Computed properties of AgPtB (P-6m2)

AgPtB was derived from Pt2B (P63/mmc) by making a 2 + 2 superlattice of Pt and Ag (0001) planes.

Our DFT code relaxed the cell in r2SCAN, with our DFT code's soft PAW datasets, plane waves to 500 eV, Gaussian smearing of 0.1 eV. That geometry also served for the hybrid HSE06 (our DFT code) and RPA@r2SCAN (VASP). A copy was also relaxed with PBEsol (our DFT code).

Computing times, on virtual CPUs of a shared AMD EPYC server
Method | k-points | One run
r2SCAN (our DFT code) | 14×14×3 | 38 s on 1 CPU
r2SCAN (GPAW) | 14×14×3 | not given
PBEsol (our DFT code) | 14×14×3 | 26 s on 1 CPU
TPSS (Quantum ESPRESSO) | 14×14×3 | not given
HSE06 (our DFT code) | 13×13×3 | 63 s on 6 CPUs
HISS (our DFT code) | 13×13×3 | 72 s on 6 CPUs
RPA@r2SCAN (VASP) | n/a | not given
One run is the wall time to compute the 6-atom cell from scratch, at fixed geometry with those k-points, plus any analysis of its bands, orbitals and charges, which differs between methods. The RPA's time for a cell covers about twenty starts of its program, on the primitive cell and several k-meshes, which count as one run.

The RPA's numerical error is about 5 meV per atom in a crystal with a clear gap and 15 in one without, or at times three times that, so it doesn't resolve smaller differences. HSE06 tends to make a metal's bands too wide and its moments too large, so a GGA is often nearer to measurement. The density of states is a broadened average over interpolated bands, and can be 20% or more from the value at the Fermi level itself.

Property | Method and value
Formation energy (eV/atom) | r2SCAN gives 0.284, PBEsol gives 0.233, RPA@r2SCAN gives 0.322
Volume per atom (Å³) | r2SCAN gives 13.35, PBEsol gives 13.01
Bulk modulus (GPa) | PBEsol gives 189
Density of states within 0.4 eV of E_F (states/eV per atom) | r2SCAN gives 0.28, HSE06 gives 0.21, PBEsol gives 0.31

It has no band gap in r2SCAN. It has none in HSE06 or HISS either.

At 0 K, PBEsol finds no imaginary vibration at the zone centre. In r2SCAN it is unstable against its elements.

The crystal is hexagonal, P-6m2 (No. 187), with a = 2.982 Å, c = 10.405 Å. Its sites are B 1e (2/3, 1/3, 0), 1d (1/3, 2/3, 1/2); Ag 2i (2/3, 1/3, 0.3553); Pt 2h (1/3, 2/3, 0.1303).